Computed properties of Hg3Mg6Se4S2Te3 (Cm)

Hg3Mg6Se4S2Te3 was derived from BeZn2Se2Te (P3m1; itself made from ZnSe by substitution) by replacing Zn by Mg, then replacing Be by Hg, then replacing 33.3% of the Se by S in an ordered pattern.

Method
Structure relaxed by HSE06 in the program VASP. Relaxed separately: r2SCAN (VASP).

Computing times, on virtual CPUs of a shared Intel Xeon server
Method | k-points | One run
HSE06 (VASP) | 2×2×2 | 5.8 min on 8 CPUs
r2SCAN (VASP) | 3×3×2 | 4.5 min on 2 CPUs
r2SCAN+D3(BJ) (VASP) | 3×3×2 | 8.7 min on 1 CPU
B3PW91 (VASP) | 2×2×1 | 3.8 min on 2 CPUs
One run is the wall time to compute the 18-atom cell from scratch, at fixed geometry with those k-points, plus any analysis of its bands, orbitals and charges, which differs between methods. Semilocal runs correct the energies, forces and stresses of HSE06 (VASP) for a coarse k-mesh, and a single run's time leaves them out.

Spin-orbit coupling is left out of the properties listed below, though the crystal holds Hg and Te. The formation energy's elemental references include the S8 molecule. The HSE06 k-mesh is coarse, which can put its gap about 0.05 eV off.

Properties
Method | Band gap (eV) | Formation energy (eV/atom) | Volume per atom (Å³)
HSE06 | 1.11 | −0.976 | 28.47
r2SCAN | 0.77 | −0.991 | 28.45

In HSE06 the gap is direct in this ordered cell; the valence edge is mainly Te p. AK13 in the program VASP disagrees on the band gap, giving 1.69 eV. PBEsol in the program VASP disagrees on the band gap, giving 0.30 eV.

Stability
At 0 K, the machine-learned potential PET-OMat-S finds no imaginary vibration in a supercell of 72 atoms.

Structure
data_Hg3Mg6Se4S2Te3
_symmetry_space_group_name_H-M 'Cm'
_symmetry_Int_Tables_number 8
_cell_length_a 7.484
_cell_length_b 12.97
_cell_length_c 10.558
_cell_angle_alpha 90
_cell_angle_beta 90.03
_cell_angle_gamma 90
loop_
_atom_site_label
_atom_site_fract_x
_atom_site_fract_y
_atom_site_fract_z
Hg1 0.4989 0.165 0.6481
Hg2 0.0035 0 0.6411
Mg1 0.172 0.1609 0.0245
Mg2 0.6545 0 0.0249
Mg3 0.3226 0 0.3286
Mg4 0.339 0.3388 0.3348
S1 0.3316 0 0.0933
Se1 0.3335 0.3338 0.0904
Se2 0.4995 0.1661 0.3965
S2 0.0014 0 0.397
Te1 0.165 0.1661 0.7587
Te2 0.6706 0 0.759